Relaxed structures: HfZrO4

Shear strain was applied to HfZrO4 between [100] and [010]. The strain is the decrease of the right angle between them, in hundredths of a radian. Indices refer to the conventional cell of the ordered crystal (P21/m). On the tetragonal axes of the simpler crystal in which Zr and Hf aren't told apart, [010] is of the type <100> and [100] is of the type <101>. Only the atoms relaxed in the strained cells.

HfZrO4 (P21/m), +2.25% shear strain between [100] and [010], relaxed in PBE (VASP):
{"group": "P-1", "cell": {"a": 3.608, "b": 6.37, "c": 6.374, "alpha": 68.89, "beta": 89.53, "gamma": 88.71}, "sites": [["Hf", "2i", 0.2592, 0.251, 0.0008], ["O", "2i", 0.2483, 0.6512, 0.9066], ["O", "2i", 0.2501, 0.1545, 0.3993], ["O", "2i", 0.2505, 0.4019, 0.6546], ["O", "2i", 0.2529, 0.9046, 0.1512], ["Zr", "2i", 0.2562, 0.7501, 0.4987]]}

HfZrO4 (P21/m), +4.5% shear strain between [100] and [010], relaxed in PBE (VASP):
{"group": "P-1", "cell": {"a": 3.608, "b": 6.371, "c": 6.374, "alpha": 68.89, "beta": 89.07, "gamma": 87.42}, "sites": [["Hf", "2i", 0.2681, 0.2519, 0.0005], ["O", "2i", 0.2467, 0.6511, 0.9069], ["O", "2i", 0.2501, 0.1547, 0.3995], ["O", "2i", 0.2512, 0.4028, 0.6547], ["O", "2i", 0.2555, 0.9056, 0.1513], ["Zr", "2i", 0.2627, 0.7508, 0.4984]]}

HfZrO4 (P21/m), +6.75% shear strain between [100] and [010], relaxed in PBE (VASP):
{"group": "P-1", "cell": {"a": 3.61, "b": 6.373, "c": 6.374, "alpha": 68.88, "beta": 88.61, "gamma": 86.13}, "sites": [["Hf", "2i", 0.2765, 0.2531, 0], ["O", "2i", 0.245, 0.651, 0.9074], ["O", "2i", 0.2498, 0.1549, 0.3997], ["O", "2i", 0.2523, 0.4043, 0.6548], ["O", "2i", 0.2577, 0.9072, 0.1515], ["Zr", "2i", 0.2695, 0.7519, 0.4979]]}
